Relaxed structures: KTlAu2I4

Biaxial strain was applied to KTlAu2I4 in the (010) plane. Positive strain is tensile. Indices refer to the conventional cell of the ordered crystal (I222). On the tetragonal axes of the simpler crystal in which K and Tl aren't told apart, (010) is of the type {100}. The atoms and the rest of the lattice relaxed, so that the only stress is the imposed one.

KTlAu2I4 (I222), -1.2% biaxial strain in the (010) plane, relaxed in HSE06 (VASP):
{"group": "I222", "cell": {"a": 8.454, "b": 8.727, "c": 8.951}, "sites": [["Au", "4j", 0, 0.5, 0.1753], ["I", "8k", 0.2135, 0.2911, 0.7958], ["K", "2a", 0, 0, 0], ["Tl", "2c", 0, 0, 0.5]]}

KTlAu2I4 (I222), -1.2% biaxial strain in the (010) plane, relaxed in PBEsol (GPAW):
{"group": "I222", "cell": {"a": 8.147, "b": 8.396, "c": 8.435}, "sites": [["Au", "4j", 0, 0.5, 0.1717], ["I", "8k", 0.2227, 0.2815, 0.7827], ["K", "2a", 0, 0, 0], ["Tl", "2c", 0, 0, 0.5]]}

KTlAu2I4 (I222), -1.2% biaxial strain in the (010) plane, relaxed in r2SCAN (VASP):
{"group": "I222", "cell": {"a": 8.371, "b": 8.617, "c": 8.638}, "sites": [["Au", "4h", 0, 0.1729, 0.5], ["I", "8k", 0.2149, 0.2128, 0.2882], ["K", "2a", 0, 0, 0], ["Tl", "2d", 0, 0.5, 0]]}

KTlAu2I4 (I222), -2.4% biaxial strain in the (010) plane, relaxed in HSE06 (VASP):
{"group": "I222", "cell": {"a": 8.352, "b": 8.83, "c": 8.842}, "sites": [["Au", "4j", 0, 0.5, 0.1771], ["I", "8k", 0.2142, 0.292, 0.7933], ["K", "2a", 0, 0, 0], ["Tl", "2c", 0, 0, 0.5]]}

KTlAu2I4 (I222), -2.4% biaxial strain in the (010) plane, relaxed in PBEsol (GPAW):
{"group": "I222", "cell": {"a": 8.048, "b": 8.333, "c": 8.498}, "sites": [["Au", "4h", 0, 0.1737, 0.5], ["I", "8k", 0.2232, 0.2194, 0.2821], ["K", "2a", 0, 0, 0], ["Tl", "2d", 0, 0.5, 0]]}

KTlAu2I4 (I222), -2.4% biaxial strain in the (010) plane, relaxed in r2SCAN (VASP):
{"group": "I222", "cell": {"a": 8.27, "b": 8.512, "c": 8.743}, "sites": [["Au", "4h", 0, 0.1751, 0.5], ["I", "8k", 0.2154, 0.2152, 0.289], ["K", "2a", 0, 0, 0], ["Tl", "2d", 0, 0.5, 0]]}

KTlAu2I4 (I222), -3.6% biaxial strain in the (010) plane, relaxed in HSE06 (VASP):
{"group": "I222", "cell": {"a": 8.249, "b": 8.733, "c": 8.928}, "sites": [["Au", "4h", 0, 0.1792, 0.5], ["I", "8k", 0.2155, 0.2099, 0.2933], ["K", "2a", 0, 0, 0], ["Tl", "2d", 0, 0.5, 0]]}

KTlAu2I4 (I222), -3.6% biaxial strain in the (010) plane, relaxed in PBEsol (GPAW):
{"group": "I222", "cell": {"a": 7.949, "b": 8.23, "c": 8.613}, "sites": [["Au", "4h", 0, 0.1758, 0.5], ["I", "8k", 0.2236, 0.2213, 0.283], ["K", "2a", 0, 0, 0], ["Tl", "2d", 0, 0.5, 0]]}

KTlAu2I4 (I222), -3.6% biaxial strain in the (010) plane, relaxed in r2SCAN (VASP):
{"group": "I222", "cell": {"a": 8.168, "b": 8.407, "c": 8.853}, "sites": [["Au", "4h", 0, 0.1769, 0.5], ["I", "8k", 0.2159, 0.2175, 0.2898], ["K", "2a", 0, 0, 0], ["Tl", "2d", 0, 0.5, 0]]}

KTlAu2I4 (I222), -3.6% biaxial strain in the (010) plane, other dimensions held, relaxed in HSE06 (VASP):
{"group": "I222", "cell": {"a": 8.249, "b": 8.638, "c": 8.733}, "sites": [["Au", "4j", 0, 0.5, 0.1784], ["I", "8k", 0.2163, 0.2874, 0.7892], ["K", "2a", 0, 0, 0], ["Tl", "2c", 0, 0, 0.5]]}

KTlAu2I4 (I222), -3.6% biaxial strain in the (010) plane, other dimensions held, relaxed in PBEsol (GPAW):
{"group": "I222", "cell": {"a": 7.949, "b": 8.23, "c": 8.303}, "sites": [["Au", "4h", 0, 0.1749, 0.5], ["I", "8k", 0.226, 0.2229, 0.2771], ["K", "2a", 0, 0, 0], ["Tl", "2d", 0, 0.5, 0]]}

KTlAu2I4 (I222), -3.6% biaxial strain in the (010) plane, other dimensions held, relaxed in r2SCAN (VASP):
{"group": "I222", "cell": {"a": 8.168, "b": 8.407, "c": 8.541}, "sites": [["Au", "4h", 0, 0.1758, 0.5], ["I", "8k", 0.2178, 0.2188, 0.2844], ["K", "2a", 0, 0, 0], ["Tl", "2d", 0, 0.5, 0]]}
